Relaxed structures: ZnS

Biaxial strain was applied to ZnS in the (001) plane. Positive strain is tensile. The atoms and the rest of the lattice relaxed, so that the only stress is the imposed one.

ZnS (F-43m), +0.8% biaxial strain in the (001) plane, relaxed in r2SCAN+D3(BJ) (VASP):
{"group": "I-4m2", "cell": {"a": 3.822, "c": 5.308}, "sites": [["S", "2d", 0, 0.5, 0.75], ["Zn", "2a", 0, 0, 0]]}

ZnS (F-43m), +0.8% biaxial strain in the (001) plane, relaxed in LDA (CP2K):
{"group": "I-4m2", "cell": {"a": 3.784, "c": 5.257}, "sites": [["S", "2d", 0, 0.5, 0.75], ["Zn", "2a", 0, 0, 0]]}

ZnS (F-43m), +1.6% biaxial strain in the (001) plane, relaxed in r2SCAN+D3(BJ) (VASP):
{"group": "I-4m2", "cell": {"a": 3.852, "c": 5.256}, "sites": [["S", "2c", 0, 0.5, 0.25], ["Zn", "2a", 0, 0, 0]]}

ZnS (F-43m), +1.6% biaxial strain in the (001) plane, relaxed in LDA (CP2K):
{"group": "I-4m2", "cell": {"a": 3.814, "c": 5.204}, "sites": [["S", "2c", 0, 0.5, 0.25], ["Zn", "2a", 0, 0, 0]]}

ZnS (F-43m), +2.4% biaxial strain in the (001) plane, relaxed in r2SCAN+D3(BJ) (VASP):
{"group": "I-4m2", "cell": {"a": 3.883, "c": 5.204}, "sites": [["S", "2d", 0, 0.5, 0.75], ["Zn", "2a", 0, 0, 0]]}

ZnS (F-43m), +2.4% biaxial strain in the (001) plane, other dimensions held, relaxed in r2SCAN+D3(BJ) (VASP):
{"group": "I-4m2", "cell": {"a": 3.883, "c": 5.362}, "sites": [["S", "2d", 0, 0.5, 0.75], ["Zn", "2a", 0, 0, 0]]}
